Relaxed structures: Mg2GaAl3O8

One point defect at a time was put into Mg2GaAl3O8: O vacancy (site 7 of 8); Mg vacancy (site 2 of 2); Ga-on-Al antisite (site 2 of 3). The perfect cell has 28 atoms. Its lattice was held, and the atoms relaxed.

Mg2GaAl3O8 (P1), relaxed in r2SCAN (VASP):
28
Lattice="0 6.2006 0 0.5936 3.1003 -5.3428 -8.4332 -1.5502 -0.0393" pbc="T T T"
Al -7.734 4.65 -5.375
Al -7.734 7.751 -5.375
O -4.877 4.651 -5.109
O -4.877 7.751 -5.109
Mg -2.281 4.651 -4.774
Mg -2.281 7.751 -4.774
O -0.329 4.65 -4.554
O -0.329 7.751 -4.554
O -7.054 1.55 -3.496
O -7.054 4.65 -3.496
Ga -5.069 1.55 -3.281
Ga -5.069 4.65 -3.281
O -3.102 1.55 -3.057
O -3.102 4.651 -3.057
Al -8.04 3.1 -2.694
Al -8.04 6.201 -2.694
O -5.178 3.1 -2.327
O -5.178 6.2 -2.327
Mg -2.581 3.101 -2.076
Mg -2.581 6.201 -2.076
O -0.621 3.1 -1.863
O -0.621 6.201 -1.863
O -7.311 0 -0.809
O -7.311 3.1 -0.809
Al -5.372 0 -0.592
Al -5.372 3.1 -0.592
O -3.466 0 -0.378
O -3.466 3.101 -0.378

Mg2GaAl3O8 (started in P1), relaxed in PBEsol (VASP) (doubtful: it relaxed to a cell whose proportions differ from the given one's by over 8%):
{"group": "Cm", "cell": {"a": 16.876, "b": 3.113, "c": 5.393, "beta": 96.11}, "sites": [["Al", "2a", 0.3223, 0, 0.1061], ["Al", "2a", 0.4934, 0.5, 0.9988], ["Al", "2a", 0.4938, 0, 0.497], ["Ga", "2a", 0.322, 0.5, 0.6093], ["Mg", "2a", 0.1667, 0, 0.3861], ["Mg", "2a", 0.1667, 0.5, 0.891], ["O", "2a", 0.0488, 0, 0.3479], ["O", "2a", 0.0493, 0.5, 0.8517], ["O", "2a", 0.2041, 0.5, 0.5689], ["O", "2a", 0.2082, 0, 0.0678], ["O", "2a", 0.3224, 0, 0.4322], ["O", "2a", 0.3228, 0.5, 0.9504], ["O", "2a", 0.4384, 0, 0.1451], ["O", "2a", 0.441, 0.5, 0.6478]]}

A neutral O vacancy (site 7 of 8) in Mg2GaAl3O8 (P1), 28-atom cell, relaxed in r2SCAN (VASP):
27
Lattice="0 6.2006 0 0.5936 3.1003 -5.3428 -8.4332 -1.5502 -0.0393" pbc="T T T"
Al -7.727 4.628 -5.376
O -4.868 4.637 -5.062
O -4.871 7.764 -5.058
Mg -2.348 4.654 -4.794
Mg -2.301 7.745 -4.793
O -0.37 4.663 -4.582
O -0.299 7.742 -4.598
O -7.079 1.588 -3.495
O -7.072 4.616 -3.484
Ga -5.078 1.75 -3.176
Ga -5.076 4.452 -3.172
O -3.072 1.583 -3.047
O -3.085 4.613 -3.036
Al -8.066 3.107 -2.708
Al -7.992 6.197 -2.69
O -5.178 6.203 -2.382
Mg -2.493 3.096 -2.078
Mg -2.613 6.201 -2.097
O -0.633 6.194 -1.861
O -0.584 3.107 -1.843
O -7.239 3.11 -0.888
O -7.312 -0.008 -0.813
Al -5.363 -0.004 -0.613
Al -5.396 3.104 -0.541
O -3.523 3.105 -0.466
O -3.464 -0.007 -0.397
Al -8.337 -1.529 -0.045

A neutral O vacancy (site 7 of 8) in Mg2GaAl3O8 (P1), 28-atom cell, relaxed in PBEsol (VASP) (doubtful: it relaxed to a cell whose proportions differ from the given one's by over 8%):
27
Lattice="0 6.2264 0 0.5966 3.1132 -5.3597 -8.4377 -1.5566 -0.0353" pbc="T T T"
Al -7.721 4.648 -5.39
O -4.873 4.657 -5.071
O -4.876 7.794 -5.067
Mg -2.35 4.673 -4.808
Mg -2.299 7.777 -4.807
O -0.366 4.683 -4.594
O -0.291 7.774 -4.609
O -7.079 1.598 -3.502
O -7.071 4.633 -3.49
Ga -5.079 1.752 -3.183
Ga -5.077 4.474 -3.177
O -3.078 1.59 -3.055
O -3.091 4.632 -3.042
Al -8.068 3.121 -2.715
Al -7.989 6.223 -2.695
O -5.187 6.229 -2.39
Mg -2.492 3.108 -2.084
Mg -2.615 6.227 -2.101
O -0.578 3.119 -1.85
O -0.629 6.221 -1.867
O -7.245 3.123 -0.89
O -7.315 -0.008 -0.811
Al -5.368 -0.004 -0.61
Al -5.399 3.116 -0.549
O -3.525 3.118 -0.467
O -3.469 -0.008 -0.396
Al -8.335 4.69 -0.042

A neutral Mg vacancy (site 2 of 2) in Mg2GaAl3O8 (P1), 28-atom cell, spin-polarized, relaxed in r2SCAN (VASP):
27
Lattice="0 6.2006 0 0.5936 3.1003 -5.3428 -8.4332 -1.5502 -0.0393" pbc="T T T"
Al -7.689 7.76 -5.376
O -4.923 4.642 -5.11
O -4.922 7.764 -5.11
Mg -2.214 4.608 -4.806
Mg -2.182 7.8 -4.806
O -0.316 4.643 -4.559
O -0.278 7.757 -4.553
O -7.036 1.578 -3.499
O -7.07 4.622 -3.483
Ga -5.089 1.558 -3.275
Ga -5.137 4.642 -3.278
O -3.126 1.404 -3.161
O -3.15 4.782 -3.148
Al -8.064 0.022 -2.673
Al -8.081 3.078 -2.69
O -5.046 3.101 -2.29
O -5.219 6.201 -2.327
Mg -2.521 6.197 -2.025
O -0.555 3.1 -1.861
O -0.607 6.197 -1.852
O -7.317 -0.012 -0.805
O -7.295 3.116 -0.827
Al -5.39 0.001 -0.594
Al -5.435 3.104 -0.582
O -3.482 -0.002 -0.387
O -3.55 3.11 -0.21
Al -8.345 1.536 -0.063

A neutral Mg vacancy (site 2 of 2) in Mg2GaAl3O8 (P1), 28-atom cell, spin-polarized, relaxed in PBEsol (VASP) (doubtful: it relaxed to a cell whose proportions differ from the given one's by over 8%):
27
Lattice="0 6.2264 0 0.5966 3.1132 -5.3597 -8.4377 -1.5566 -0.0353" pbc="T T T"
Al -7.727 4.663 -5.372
Al -7.699 7.79 -5.387
O -4.948 4.652 -5.113
O -4.974 7.811 -5.125
Mg -2.231 4.645 -4.821
Mg -2.203 7.834 -4.823
O -0.305 4.668 -4.575
O -0.285 7.779 -4.557
O -7.049 1.573 -3.498
O -7.053 4.646 -3.489
Ga -5.053 1.571 -3.276
Ga -5.048 4.643 -3.27
O -3.129 1.484 -3.154
O -3.12 4.721 -3.125
Al -8.052 3.118 -2.708
Al -8.035 6.212 -2.705
O -5.219 6.222 -2.355
O -5.149 3.104 -2.292
Mg -2.543 6.226 -2.079
O -0.532 3.112 -1.863
O -0.605 6.219 -1.867
O -7.328 0.001 -0.829
O -7.321 3.118 -0.807
Al -5.371 0.009 -0.606
Al -5.424 3.113 -0.562
O -3.488 0.007 -0.408
O -3.579 3.136 -0.215

A neutral Ga-on-Al antisite (site 2 of 3) in Mg2GaAl3O8 (P1), 28-atom cell, relaxed in r2SCAN (VASP):
28
Lattice="0 6.2006 0 0.5936 3.1003 -5.3428 -8.4332 -1.5502 -0.0393" pbc="T T T"
Al -7.749 4.646 -5.375
Al -7.744 7.755 -5.374
O -4.876 4.602 -5.077
O -4.877 7.799 -5.079
Mg -2.273 4.64 -4.769
Mg -2.274 7.762 -4.768
O -0.326 4.646 -4.551
O -0.333 7.756 -4.548
O -7.057 1.545 -3.493
O -7.061 4.655 -3.495
Ga -5.071 1.54 -3.276
Ga -5.072 4.66 -3.276
O -3.101 1.543 -3.056
O -3.098 4.658 -3.055
Al -8.05 3.099 -2.7
Al -8.047 6.201 -2.695
O -5.162 3.101 -2.378
O -5.181 6.2 -2.324
Mg -2.576 3.1 -2.091
Mg -2.572 6.201 -2.078
O -0.626 3.097 -1.871
O -0.625 6.204 -1.866
O -7.317 0.001 -0.817
O -7.355 3.099 -0.815
Al -5.373 0 -0.599
Ga -5.37 3.1 -0.587
O -3.46 0 -0.387
O -3.399 3.1 -0.372

A neutral Ga-on-Al antisite (site 2 of 3) in Mg2GaAl3O8 (P1), 28-atom cell, relaxed in PBEsol (VASP) (doubtful: it relaxed to a cell whose proportions differ from the given one's by over 8%):
28
Lattice="0 6.2264 0 0.5966 3.1132 -5.3597 -8.4377 -1.5566 -0.0353" pbc="T T T"
Al -7.745 4.666 -5.388
Al -7.741 7.787 -5.386
O -4.88 4.627 -5.089
O -4.881 7.825 -5.09
Mg -2.274 4.659 -4.782
Mg -2.275 7.793 -4.781
O -0.321 4.665 -4.566
O -0.327 7.788 -4.561
O -7.059 1.552 -3.5
O -7.063 4.674 -3.502
Ga -5.073 1.547 -3.283
Ga -5.073 4.679 -3.283
O -3.105 1.55 -3.062
O -3.101 4.676 -3.062
Al -8.047 3.113 -2.704
Al -8.045 6.227 -2.7
O -5.169 3.114 -2.385
O -5.186 6.226 -2.337
Mg -2.576 3.112 -2.095
Mg -2.575 6.227 -2.082
O -0.621 3.109 -1.876
O -0.621 6.231 -1.87
O -7.317 0.001 -0.816
O -7.357 3.112 -0.815
Al -5.377 0 -0.599
Ga -5.373 3.113 -0.588
O -3.468 0 -0.386
O -3.404 3.113 -0.372
